Crystal record: IrPd3GeSi3 (Pm)

This crystal was modelled from IrPt3GeSi3 (Pm; itself made from PtSi by substitution) by replacing Pt by Pd.

We optimised the atoms and lattice with plane-wave PBEsol in VASP, keeping the symmetry. For comparison we relaxed it with the machine-learned potential SevenNet-0.

Computing times, on virtual CPUs of a shared server
Method | k-points | One run
PBEsol (VASP) | 7×11×6 | 1.9 min on 4 CPUs
r2SCAN (VASP) | 7×11×6 | 4.6 min on 6 CPUs
SevenNet-0 | n/a | under 1 s on 1 CPU
One run is the wall time to compute the 8-atom cell from scratch, at fixed geometry with those k-points, plus any analysis of its bands, orbitals and charges, which differs between methods.

The density of states is a broadened average over interpolated bands, and can be 20% or more from the value at the Fermi level itself.

The crystal is monoclinic (Pm). Its primitive cell in extended XYZ format, in Å:
8
Lattice="5.5631 0 0.0051 0 3.4714 0 0.0051 0 6.1129" pbc="T T T"
Si 3.771 0 0.433
Si 1.033 0 2.62
Si 4.491 1.736 3.557
Ge 1.816 1.736 5.629
Ir 2.844 0 4.176
Pd 2.773 1.736 1.87
Pd 0.013 0 4.943
Pd 5.53 1.736 1.244

At 0 K, SevenNet-0 finds it unstable, with imaginary vibration in a supercell of 16 atoms (down to 43i cm⁻¹).

Formation energy (eV/atom): PBEsol gives −0.612, SevenNet-0 gives −0.548
Volume per atom (Å³): PBEsol gives 14.76, SevenNet-0 gives 15.23
Bulk modulus (GPa): SevenNet-0 gives 115
Density of states at E_F (states/eV per atom): PBEsol gives 0.23

It has no band gap in PBEsol, and the states at the Fermi level are mainly Pd d and Ir d.